Relaxed structures: TlCoCl3

Films of TlCoCl3 with (10-10) faces were cut to different thicknesses. Each has the bulk's composition, and bare surfaces. The in-plane lattice was held at the bulk's, and all atoms relaxed.

The (10-10) surface of TlCoCl3 (P63/mmc), 5.9 Å film, spin-polarized, relaxed in r2SCAN:
10
Lattice="5.9172 0 0 0 6.9188 0 0 0 16.9117" pbc="T T F"
Cl 4.438 3.459 6.561
Tl 4.438 0 6.856
Cl 1.479 1.753 7.489
Cl 1.479 5.166 7.489
Co 0 3.459 8.456
Co 2.959 3.459 8.456
Cl 4.438 1.753 9.423
Cl 4.438 5.166 9.423
Tl 1.479 0 10.056
Cl 1.479 3.459 10.351

The (10-10) surface of TlCoCl3 (P63/mmc), 5.9 Å film, spin-polarized, relaxed in PBEsol:
10
Lattice="5.6916 0 0 0 6.7749 0 0 0 16.9117" pbc="T T F"
Cl 4.269 3.387 6.606
Tl 4.269 0 6.908
Cl 1.423 1.711 7.477
Cl 1.423 5.064 7.477
Co 0 3.387 8.456
Co 2.846 3.387 8.456
Cl 4.269 1.711 9.435
Cl 4.269 5.064 9.435
Tl 1.423 0 10.004
Cl 1.423 3.387 10.306

The (10-10) surface of TlCoCl3 (P63/mmc), 11.7 Å film, spin-polarized, relaxed in r2SCAN (doubtful: the run may have ended in a false, metastable or unconverged electronic or spin state):
20
Lattice="5.9172 0 0 0 6.9188 0 0 0 22.7791" pbc="T T F"
Cl 4.438 3.459 6.567
Tl 4.438 0 6.898
Cl 1.479 1.735 7.434
Cl 1.479 5.183 7.434
Co 0.093 3.459 8.347
Co 2.866 3.459 8.347
Cl 4.438 1.806 9.383
Cl 4.438 5.112 9.383
Cl 1.479 3.459 10.303
Tl 1.479 0 10.398
Tl 4.438 3.459 12.381
Cl 4.438 0 12.476
Cl 1.479 1.653 13.397
Cl 1.479 5.266 13.397
Co 3.051 0 14.432
Co 5.825 0 14.432
Cl 4.438 1.724 15.345
Cl 4.438 5.195 15.345
Tl 1.479 3.459 15.881
Cl 1.479 0 16.213

The (10-10) surface of TlCoCl3 (P63/mmc), 11.7 Å film, spin-polarized, relaxed in PBEsol:
20
Lattice="5.6916 0 0 0 6.7749 0 0 0 22.7791" pbc="T T F"
Cl 4.269 3.387 6.612
Tl 4.269 0 6.926
Cl 1.423 1.679 7.468
Cl 1.423 5.096 7.468
Co 0.098 3.387 8.399
Co 2.748 3.387 8.399
Cl 4.269 1.765 9.406
Cl 4.269 5.01 9.406
Tl 1.423 0 10.394
Cl 1.423 3.387 10.352
Cl 4.269 0 12.427
Tl 4.269 3.387 12.386
Cl 1.423 1.622 13.373
Cl 1.423 5.152 13.373
Co 2.944 0 14.38
Co 5.594 0 14.38
Cl 4.269 1.708 15.311
Cl 4.269 5.067 15.311
Tl 1.423 3.387 15.854
Cl 1.423 0 16.167

The (10-10) surface of TlCoCl3 (P63/mmc), 17.6 Å film, spin-polarized, relaxed in r2SCAN:
30
Lattice="5.9172 0 0 0 6.9188 0 0 0 28.6466" pbc="T T F"
Cl 4.438 3.459 6.402
Tl 4.438 0 6.759
Cl 1.479 1.749 7.388
Cl 1.479 5.169 7.388
Co 0.017 3.459 8.275
Co 2.941 3.459 8.275
Cl 4.438 1.789 9.298
Cl 4.438 5.13 9.298
Cl 1.479 3.459 10.247
Tl 1.479 0 10.335
Tl 4.438 3.459 12.334
Cl 4.438 0 12.382
Cl 1.479 1.676 13.378
Cl 1.479 5.242 13.378
Co 0 0 14.323
Co 2.959 0 14.323
Cl 4.438 1.676 15.269
Cl 4.438 5.242 15.269
Cl 1.479 0 16.265
Tl 1.479 3.459 16.313
Tl 4.438 0 18.312
Cl 4.438 3.459 18.4
Cl 1.479 1.789 19.349
Cl 1.479 5.13 19.349
Co 2.976 3.459 20.371
Co 5.9 3.459 20.371
Cl 4.438 1.749 21.259
Cl 4.438 5.169 21.259
Tl 1.479 0 21.888
Cl 1.479 3.459 22.245

The (10-10) surface of TlCoCl3 (P63/mmc), 17.6 Å film, spin-polarized, relaxed in PBEsol:
30
Lattice="5.6916 0 0 0 6.7749 0 0 0 28.6466" pbc="T T F"
Cl 4.269 3.387 6.609
Tl 4.269 0 6.926
Cl 1.423 1.68 7.468
Cl 1.423 5.095 7.468
Co 0.097 3.387 8.398
Co 2.749 3.387 8.398
Cl 4.269 1.767 9.404
Cl 4.269 5.008 9.404
Cl 1.423 3.387 10.35
Tl 1.423 0 10.417
Cl 4.269 0 12.42
Tl 4.269 3.387 12.387
Cl 1.423 1.649 13.371
Cl 1.423 5.126 13.371
Co 0 0 14.323
Co 2.846 0 14.323
Cl 4.269 1.649 15.276
Cl 4.269 5.126 15.276
Cl 1.423 0 16.226
Tl 1.423 3.387 16.26
Tl 4.269 0 18.23
Cl 4.269 3.387 18.297
Cl 1.423 1.767 19.242
Cl 1.423 5.008 19.242
Co 2.943 3.387 20.249
Co 5.595 3.387 20.249
Cl 4.269 1.68 21.179
Cl 4.269 5.095 21.179
Tl 1.423 0 21.721
Cl 1.423 3.387 22.038
